Relaxed structures: Cu2HgGeS2Te2

In Cu2HgGeS2Te2, one Cu atom in 8 was replaced by Mg or Zn. All runs used one cell of 32 atoms, in which the atoms and the lattice relaxed.

Cu2HgGeS2Te2 (Fmm2), relaxed in HSE03:
{"group": "Fmm2", "cell": {"a": 8.279, "b": 8.404, "c": 11.275}, "sites": [["Cu", "8b", 0.25, 0.25, 0.4987], ["Ge", "4a", 0, 0, 0.2879], ["Hg", "4a", 0, 0, 0.7759], ["S", "8d", 0.2224, 0, 0.4062], ["Te", "8c", 0, 0.231, 0.1374]]}

Mg substituting for Cu in Cu2HgGeS2Te2 (Fmm2), 1 in 8, relaxed in r2SCAN:
32
Lattice="0.0144 8.3525 0 8.5086 4.1907 5.5723 8.5086 4.1907 -5.5723" pbc="T T T"
Te 8.517 6.135 -4.101
Te 8.534 10.595 -4.121
Hg 8.326 8.38 -2.475
Hg 12.964 12.537 -2.475
Ge 8.458 4.173 -2.395
Ge 4.245 8.339 -2.351
Ge 12.817 8.392 -2.395
Hg 4.226 4.286 -2.341
S 10.881 8.476 -1.151
S 10.408 12.441 -1.151
S 1.901 4.175 -1.013
S 6.607 4.169 -1.033
S 2.371 8.361 -1.013
S 6.12 8.351 -1.013
S 14.668 8.396 -1.033
S 15.169 12.567 -1.013
Cu 2.129 2.092 0.015
Cu 6.34 6.242 -0.036
Cu 2.136 6.268 -0.011
Mg 10.638 6.282 -0.037
Cu 6.38 10.448 0.01
Cu 10.645 10.459 0.032
Cu 14.91 10.469 0.01
Cu 14.949 14.675 -0.036
Te 4.25 2.239 1.471
Te 4.247 6.132 1.451
Te 8.512 10.301 1.455
Te 12.777 10.616 1.455
Te 8.378 6.372 1.579
Te 12.911 14.545 1.579
Ge 8.536 8.388 3.222
Hg 8.555 12.44 3.232

Mg substituting for Cu in Cu2HgGeS2Te2 (Fmm2), 1 in 8, relaxed in PBEsol:
32
Lattice="0.0182 8.2508 0 8.3847 4.1438 5.5779 8.3847 4.1438 -5.5779" pbc="T T T"
Te 8.391 6.087 -4.12
Te 8.407 10.435 -4.143
Ge 8.325 4.119 -2.423
Ge 4.194 8.237 -2.361
Hg 8.286 8.274 -2.432
Ge 12.641 8.304 -2.423
Hg 12.699 12.399 -2.432
Hg 4.158 4.237 -2.319
S 10.694 8.404 -1.146
S 10.29 12.269 -1.146
S 1.904 4.125 -0.993
S 6.476 4.121 -1.019
S 2.311 8.261 -0.993
S 6.086 8.255 -1.014
S 14.49 8.301 -1.019
S 14.899 12.418 -1.014
Cu 6.255 6.178 -0.054
Cu 14.73 14.495 -0.054
Cu 2.098 2.067 0.009
Cu 2.108 6.193 -0.016
Mg 10.483 6.211 -0.032
Cu 6.29 10.318 -0.01
Cu 10.492 10.336 0.046
Cu 14.694 10.354 -0.01
Te 4.193 6.094 1.435
Te 8.383 10.204 1.449
Te 12.601 10.469 1.449
Te 4.191 2.191 1.458
Te 8.238 6.275 1.58
Te 12.746 14.398 1.58
Ge 8.405 8.292 3.217
Hg 8.442 12.293 3.259

Mg substituting for Cu in Cu2HgGeS2Te2 (Fmm2), 1 in 8, relaxed in HSE03:
32
Lattice="0.0084 8.4216 0 8.5215 4.2192 5.5953 8.5215 4.2192 -5.5953" pbc="T T T"
Te 8.53 6.169 -4.084
Te 8.537 10.685 -4.101
Hg 8.313 8.439 -2.513
Hg 13.001 12.636 -2.513
Ge 8.469 4.205 -2.396
Hg 4.233 4.294 -2.386
Ge 4.242 8.399 -2.359
Ge 12.837 8.449 -2.396
S 10.911 8.515 -1.162
S 10.403 12.56 -1.162
S 6.62 4.203 -1.062
S 14.686 8.45 -1.062
S 1.896 4.211 -1.047
S 2.375 8.426 -1.047
S 6.11 8.42 -1.039
S 15.204 12.655 -1.039
Cu 2.131 2.107 0.015
Cu 2.136 6.318 0.002
Cu 6.354 6.294 -0.027
Mg 10.653 6.327 -0.049
Cu 6.382 10.537 0.021
Cu 10.657 10.537 0.032
Cu 14.932 10.538 0.021
Cu 14.96 14.781 -0.027
Te 4.254 2.265 1.511
Te 4.256 6.17 1.494
Te 8.523 10.378 1.497
Te 12.791 10.697 1.497
Te 8.413 6.441 1.598
Te 12.902 14.634 1.598
Ge 8.551 8.456 3.236
Hg 8.559 12.562 3.209

Mg substituting for Cu in Cu2HgGeS2Te2 (Fmm2), 1 in 8, relaxed in HSE06:
32
Lattice="0.0078 8.4139 0 8.5124 4.2148 5.5879 8.5124 4.2148 -5.5879" pbc="T T T"
Te 8.52 6.162 -4.076
Te 8.526 10.677 -4.094
Hg 8.292 8.432 -2.513
Hg 12.999 12.623 -2.513
Ge 8.463 4.201 -2.392
Hg 4.229 4.291 -2.384
Ge 4.233 8.393 -2.356
Ge 12.82 8.44 -2.392
S 10.898 8.507 -1.162
S 10.392 12.548 -1.162
S 6.617 4.197 -1.065
S 14.666 8.443 -1.065
S 1.896 4.207 -1.046
S 2.37 8.418 -1.046
S 6.097 8.41 -1.039
S 15.194 12.644 -1.039
Cu 2.129 2.105 0.019
Cu 2.133 6.312 0.005
Cu 6.348 6.285 -0.029
Mg 10.641 6.32 -0.049
Cu 6.375 10.526 0.02
Cu 10.645 10.527 0.033
Cu 14.915 10.528 0.02
Cu 14.943 14.769 -0.029
Te 4.251 2.264 1.512
Te 4.252 6.163 1.494
Te 8.513 10.365 1.497
Te 12.777 10.689 1.497
Te 8.403 6.435 1.597
Te 12.888 14.619 1.597
Ge 8.546 8.447 3.232
Hg 8.55 12.549 3.204

Zn substituting for Cu in Cu2HgGeS2Te2 (Fmm2), 1 in 8, relaxed in r2SCAN:
32
Lattice="-0.0109 8.3144 0 8.4596 4.1465 5.5664 8.4596 4.1465 -5.5664" pbc="T T T"
Te 8.462 6.099 -4.101
Te 8.463 10.526 -4.084
Hg 4.199 4.227 -2.364
Ge 8.43 4.164 -2.377
Ge 4.183 8.282 -2.371
Hg 8.319 8.308 -2.429
Ge 12.716 8.281 -2.377
Hg 12.817 12.451 -2.429
S 10.788 8.319 -1.086
S 10.348 12.441 -1.086
S 6.557 4.138 -1.043
S 1.896 4.155 -1.023
S 2.32 8.311 -1.023
S 6.053 8.303 -1.032
S 14.589 8.307 -1.043
S 15.082 12.457 -1.032
Cu 2.114 2.076 0.006
Cu 2.108 6.233 0.009
Cu 6.29 6.208 -0.043
Cu 6.313 10.385 -0.009
Cu 10.568 10.38 0.018
Cu 14.822 10.374 -0.009
Cu 14.846 14.551 -0.043
Zn 10.573 6.222 0.067
Te 8.44 10.243 1.438
Te 12.696 10.517 1.438
Te 4.225 2.199 1.465
Te 4.212 6.086 1.483
Te 8.37 6.33 1.511
Te 12.766 14.429 1.511
Ge 8.493 8.33 3.195
Hg 8.477 12.385 3.203

Zn substituting for Cu in Cu2HgGeS2Te2 (Fmm2), 1 in 8, relaxed in PBEsol:
32
Lattice="-0.0081 8.2086 0 8.3421 4.0964 5.5716 8.3421 4.0964 -5.5716" pbc="T T T"
Te 8.342 6.047 -4.12
Te 8.345 10.368 -4.102
Ge 8.311 4.111 -2.396
Ge 4.129 8.177 -2.383
Hg 8.25 8.201 -2.398
Ge 12.543 8.182 -2.396
Hg 12.595 12.301 -2.398
Hg 4.139 4.172 -2.347
S 10.604 8.23 -1.073
S 10.241 12.272 -1.073
S 1.902 4.102 -1.004
S 6.432 4.086 -1.031
S 2.258 8.206 -1.004
S 6.013 8.2 -1.03
S 14.421 8.207 -1.031
S 14.832 12.302 -1.03
Cu 6.202 6.136 -0.058
Cu 14.643 14.366 -0.058
Cu 2.085 2.05 0
Cu 2.08 6.154 0.002
Cu 6.228 10.25 -0.024
Cu 10.423 10.251 0.017
Cu 14.617 10.252 -0.024
Zn 10.427 6.147 0.083
Te 8.32 10.138 1.429
Te 12.525 10.363 1.429
Te 4.169 2.15 1.452
Te 4.158 6.037 1.47
Te 8.237 6.231 1.505
Te 12.608 14.271 1.505
Ge 8.374 8.229 3.189
Hg 8.364 12.233 3.224

Zn substituting for Cu in Cu2HgGeS2Te2 (Fmm2), 1 in 8, relaxed in HSE03:
32
Lattice="-0.0152 8.3887 0 8.4749 4.1791 5.5881 8.4749 4.1791 -5.5881" pbc="T T T"
Te 8.477 6.14 -4.084
Te 8.476 10.633 -4.065
Hg 8.305 8.382 -2.474
Hg 12.864 12.552 -2.474
Hg 4.213 4.249 -2.404
Ge 8.445 4.203 -2.377
Ge 12.738 8.342 -2.377
Ge 4.183 8.354 -2.379
S 1.893 4.192 -1.056
S 6.578 4.176 -1.068
S 2.325 8.383 -1.056
S 6.046 8.377 -1.058
S 10.819 8.37 -1.105
S 14.605 8.369 -1.068
S 10.349 12.564 -1.105
S 15.123 12.557 -1.058
Cu 2.117 2.093 0.007
Cu 2.109 6.288 0.013
Cu 6.298 6.264 -0.036
Cu 6.32 10.479 0.001
Cu 10.584 10.467 0.024
Cu 14.849 10.455 0.001
Cu 14.87 14.67 -0.036
Zn 10.592 6.273 0.058
Te 4.231 2.226 1.504
Te 4.217 6.122 1.523
Te 8.393 6.398 1.538
Te 8.454 10.322 1.477
Te 12.715 10.612 1.477
Te 12.775 14.535 1.538
Ge 8.511 8.401 3.209
Hg 8.481 12.506 3.184

Zn substituting for Cu in Cu2HgGeS2Te2 (Fmm2), 1 in 8, relaxed in HSE06:
32
Lattice="-0.0156 8.3826 0 8.4671 4.1757 5.5798 8.4671 4.1757 -5.5798" pbc="T T T"
Te 8.469 6.136 -4.076
Te 8.468 10.625 -4.057
Hg 8.292 8.376 -2.47
Hg 12.856 12.541 -2.47
Hg 4.21 4.246 -2.4
Ge 8.438 4.2 -2.373
Ge 4.177 8.348 -2.377
Ge 12.726 8.335 -2.373
S 1.891 4.189 -1.058
S 6.573 4.173 -1.068
S 2.323 8.377 -1.058
S 6.037 8.37 -1.058
S 10.81 8.362 -1.105
S 14.591 8.362 -1.068
S 15.111 12.547 -1.058
S 10.338 12.555 -1.105
Cu 2.115 2.092 0.008
Cu 2.107 6.283 0.013
Cu 6.292 6.259 -0.034
Cu 14.835 10.446 0.002
Cu 6.313 10.471 0.002
Cu 10.574 10.459 0.024
Cu 14.856 14.659 -0.034
Zn 10.582 6.267 0.056
Te 4.227 2.223 1.504
Te 4.213 6.116 1.523
Te 8.387 6.393 1.537
Te 8.446 10.314 1.477
Te 12.702 10.604 1.477
Te 12.761 14.524 1.537
Ge 8.504 8.394 3.203
Hg 8.471 12.496 3.18
